Crystal record: KSrVO3 (Cmce)

The starting structure is that of KBaFeO3 (Cmce), with Fe replaced by V, and Ba replaced by Sr.

Method
VASP relaxed the atoms and the lattice in PBE+U, with PBE PAW potentials (O, K_sv, V_pv, Sr_sv), a 520 eV cutoff, Gaussian smearing of 0.05 eV, U = 3.25 eV on V d and 5×5×2 k-points along the computed cell's own vectors. r2SCAN was run once at that geometry, with no U, from the same starting spins. The spins are collinear and spin–orbit coupling is left out, so no moment has an orbital part. An atom's moment is the part within a sphere round it, so the atoms' moments needn't add up to the cell's. In a test, such moments on V to Ni lay typically 0.2 to 0.4 μB from measured ordered moments. In a test, a search of spin orders like the one below ended with antiparallel spins for three in four known antiferromagnets, and with parallel ones for seven in eight ferromagnets.

Computing times, on virtual CPUs of a shared Intel Xeon server
Method | k-points | Work | Runs | Total CPU time
PBE+U (VASP) | 5×5×2 | 1 cell of 24 atoms, relaxed | 6 | 4.3 h
r2SCAN (VASP) | 5×5×2 | 1 cell of 24 atoms, fixed geometry | 1 | 77 min
A total includes any relaxation, mostly from another method's geometry, and further runs for band edges, spin states, other properties or references, whose cells and meshes can differ.

A machine-learned potential finds that the relaxed structure, once disturbed, distorts and gains about 10 meV per atom or more. The PBE+U formation energy is against the pure elements, each relaxed by the same method but with no U on V. It includes the fitted corrections of Wang et al. (2021) that the Materials Project uses: −0.687 eV for each O and −1.700 eV for each V. In a test on known compounds, such values lay typically 0.05 eV per atom from measured enthalpies, and over 0.18 in one case of ten. It doesn't show whether the crystal is stable against other compounds.

Results
Net spin moment of the 24-atom cell: PBE+U gives 0.00 μB, r2SCAN gives 0.00 μB
Formation energy: PBE+U gives −2.481 eV/atom
Volume: PBE+U gives 17.24 Å³ per atom

In PBE+U the state given has antiparallel spins that cancel, and a gap at the computed k-points. Its spins started with sizes of 3 μB on V. The crystal was first relaxed from a start with parallel spins, and two other patterns of signs were then tried at that geometry. The lower lay 18 meV per atom of V below the first state, so it was relaxed in its turn and is the one given. The first had parallel spins, with a net moment of 8.00 μB for this cell. An order that wasn't tried may lie lower. The relaxation kept the symmetry of the atoms and their starting spins. Any distortions of under 0.02 Å were then averaged out.

Structure
The crystal is orthorhombic (Cmce). Its 24-atom cell in JSON:
{"lattice_angstrom": [[2.9088, -5.7059, 0.0], [2.9088, 5.7059, 0.0], [0.0, 0.0, 12.4675]], "species": ["O", "O", "O", "O", "O", "O", "O", "O", "O", "O", "O", "O", "K", "K", "K", "K", "V", "V", "V", "V", "Sr", "Sr", "Sr", "Sr"], "fractional": [[0.4604, 0.0396, 0.25], [0.0396, 0.4604, 0.75], [0.5396, 0.9604, 0.75], [0.9604, 0.5396, 0.25], [0.9282, 0.0718, 0.3808], [0.0718, 0.9282, 0.6192], [0.5718, 0.4282, 0.8808], [0.1743, 0.8257, 0.034], [0.6743, 0.3257, 0.466], [0.3257, 0.6743, 0.534], [0.8257, 0.1743, 0.966], [0.4282, 0.5718, 0.1192], [0.9614, 0.0386, 0.141], [0.0386, 0.9614, 0.859], [0.5386, 0.4614, 0.641], [0.4614, 0.5386, 0.359], [0.7324, 0.2676, 0.8412], [0.2324, 0.7676, 0.6588], [0.2676, 0.7324, 0.1588], [0.7676, 0.2324, 0.3412], [0.1406, 0.8594, 0.4171], [0.3594, 0.6406, 0.9171], [0.6406, 0.3594, 0.0829], [0.8594, 0.1406, 0.5829]]}

Spin moments in μB, in the same order of atoms:
PBE+U: 0.00 0.00 0.00 0.00 −0.01 0.01 −0.01 0.00 0.00 0.00 0.00 0.01 0.00 0.00 0.00 0.00 1.81 −1.81 −1.81 1.81 0.00 0.00 0.00 0.00
r2SCAN: 0.00 0.00 0.00 0.00 0.00 0.00 0.00 0.00 0.00 0.00 0.00 0.00 0.00 0.00 0.00 0.00 1.71 −1.71 −1.71 1.71 0.00 0.00 0.00 0.00